Relaxed structures: MgCd5Se6

In MgCd5Se6, one Se atom in 12 (site 2 of 4) was replaced by S, As or Te. All runs used one cell of 24 atoms, in which the atoms and the lattice relaxed.

S substituting for Se (site 2 of 4) in MgCd5Se6 (R3), 1 in 12, relaxed in r2SCAN (VASP):
24
Lattice="-7.4562 0 0 -3.7281 -6.4573 0 3.7281 -2.1524 14.0306" pbc="T T T"
Cd -7.456 -4.305 0.019
Mg -3.728 -2.152 0.013
Cd -3.728 -6.457 0.052
S -3.728 -6.457 2.616
Se -3.728 -2.152 2.586
Se -7.456 -4.305 2.675
Cd -6.136 -6.474 3.478
Cd -2.539 -4.363 3.478
Cd -6.237 -2.077 3.478
Se -6.135 -6.465 6.141
Se -2.531 -4.369 6.141
Se -6.246 -2.081 6.141
Mg -3.728 -6.457 7.036
Cd -7.456 -4.305 6.952
Cd -3.728 -2.152 6.99
Se -3.728 -6.457 9.611
Se 0 -4.305 9.619
Se -3.728 -2.152 9.654
Cd -6.21 -6.451 10.543
Cd -2.481 -4.311 10.543
Cd 1.235 -2.153 10.543
Se -6.247 -6.41 13.203
Se -2.428 -4.3 13.203
Se 1.218 -2.205 13.203

S substituting for Se (site 2 of 4) in MgCd5Se6 (R3), 1 in 12, relaxed in PBEsol (VASP):
24
Lattice="-7.4045 0 0 -3.7023 -6.4125 0 3.7023 -2.1375 13.9429" pbc="T T T"
Cd -7.405 -4.275 0.014
Mg -3.702 -2.138 0.013
Cd -3.702 -6.413 0.064
S -3.702 -6.413 2.606
Se -7.405 -4.275 2.65
Se -3.702 -2.138 2.586
Cd -6.094 -6.425 3.455
Cd -2.518 -4.335 3.455
Cd -6.198 -2.065 3.455
Se -6.107 -6.417 6.096
Se -2.504 -4.327 6.096
Se -6.198 -2.08 6.096
Cd -7.405 -4.275 6.917
Cd -3.702 -2.138 6.94
Mg -3.702 -6.413 6.995
Se -3.702 -6.413 9.568
Se 0 -4.275 9.564
Se -3.702 -2.138 9.583
Cd -6.171 -6.41 10.477
Cd -2.466 -4.276 10.477
Cd 1.232 -2.139 10.477
Se -6.198 -6.381 13.115
Se -2.427 -4.267 13.115
Se 1.22 -2.178 13.115

As substituting for Se (site 2 of 4) in MgCd5Se6 (R3), 1 in 12, relaxed in r2SCAN (VASP):
24
Lattice="-7.4462 0 0 -3.7231 -6.4486 0 3.7231 -2.1495 14.2015" pbc="T T T"
Cd -7.446 -4.299 0.013
Cd 0 0 0.001
As -3.723 -6.449 2.594
Se -3.723 -2.15 2.613
Se -7.446 -4.299 2.697
Cd -6.138 -6.467 3.572
Cd -2.532 -4.348 3.572
Cd -6.223 -2.082 3.572
Se -6.151 -6.461 6.241
Se -2.52 -4.34 6.241
Se -6.221 -2.097 6.241
Mg -3.723 -6.449 7.099
Cd -7.446 -4.299 7.079
Cd -3.723 -2.15 7.146
Se -3.723 -6.449 9.68
Se 0 -4.299 9.735
Se -3.723 -2.15 9.801
Cd -6.183 -6.431 10.665
Cd -2.478 -4.327 10.665
Cd 1.215 -2.139 10.665
Se -6.223 -6.385 13.318
Se -2.418 -4.315 13.318
Se 1.195 -2.197 13.318
Mg 0 -4.299 14.199

As substituting for Se (site 2 of 4) in MgCd5Se6 (R3), 1 in 12, relaxed in PBEsol (VASP):
24
Lattice="-7.3947 0 0 -3.6973 -6.404 0 3.6973 -2.1347 14.1137" pbc="T T T"
Cd -3.697 -6.404 0.006
Cd -7.395 -4.269 0.013
Mg -3.697 -2.135 0.004
As -3.697 -6.404 2.582
Se -3.697 -2.135 2.615
Se -7.395 -4.269 2.672
Cd -6.1 -6.418 3.551
Cd -2.508 -4.316 3.551
Cd -6.182 -2.074 3.551
Se -6.126 -6.413 6.193
Se -2.491 -4.296 6.193
Se -6.172 -2.099 6.193
Cd -7.395 -4.269 7.047
Mg -3.697 -6.404 7.05
Cd -3.697 -2.135 7.098
Se -3.697 -6.404 9.631
Se 0 -4.269 9.682
Se -3.697 -2.135 9.732
Cd -6.142 -6.39 10.599
Cd -2.463 -4.294 10.599
Cd 1.21 -2.124 10.599
Se -6.176 -6.356 13.23
Se -2.416 -4.282 13.23
Se 1.197 -2.17 13.23

Te substituting for Se (site 2 of 4) in MgCd5Se6 (R3), 1 in 12, relaxed in r2SCAN (VASP):
24
Lattice="-7.5219 0 0 -3.7609 -6.5141 0 3.7609 -2.1714 14.1728" pbc="T T T"
Cd -7.522 -4.343 0.011
Te -3.761 -6.514 2.633
Se -3.761 -2.171 2.574
Se -7.522 -4.343 2.683
Cd -6.381 -6.539 3.61
Cd -2.472 -4.233 3.61
Cd -6.191 -2.257 3.61
Se -6.229 -6.53 6.267
Se -2.54 -4.369 6.267
Se -6.274 -2.13 6.267
Mg -3.761 -6.514 7.051
Cd -7.522 -4.343 7.08
Cd -3.761 -2.171 7.166
Se -3.761 -6.514 9.643
Se 0 -4.343 9.736
Se -3.761 -2.171 9.823
Cd -6.234 -6.49 10.618
Cd -2.504 -4.384 10.618
Cd 1.216 -2.154 10.618
Se -6.274 -6.436 13.28
Se -2.437 -4.377 13.28
Se 1.189 -2.215 13.28
Cd -3.761 -2.171 13.99
Mg 0 -4.343 14.149

Te substituting for Se (site 2 of 4) in MgCd5Se6 (R3), 1 in 12, relaxed in PBEsol (VASP):
24
Lattice="-7.4708 0 0 -3.7354 -6.4699 0 3.7354 -2.1566 14.0769" pbc="T T T"
Cd -7.471 -4.313 0.007
Te -3.735 -6.47 2.626
Se -3.735 -2.157 2.569
Se -7.471 -4.313 2.657
Cd -6.34 -6.49 3.585
Cd -2.451 -4.204 3.585
Cd -6.151 -2.245 3.585
Se -6.205 -6.483 6.22
Se -2.512 -4.325 6.22
Se -6.225 -2.132 6.22
Mg -3.735 -6.47 6.993
Cd 0 -4.313 7.044
Cd -3.735 -2.157 7.114
Se -3.735 -6.47 9.586
Se 0 -4.313 9.68
Se -3.735 -2.157 9.75
Cd -6.192 -6.451 10.545
Cd -2.491 -4.352 10.545
Cd 1.212 -2.137 10.545
Se -6.226 -6.409 13.186
Se -2.438 -4.344 13.186
Se 1.193 -2.187 13.186
Cd -3.735 -2.157 13.911
Mg 0 -4.313 14.048
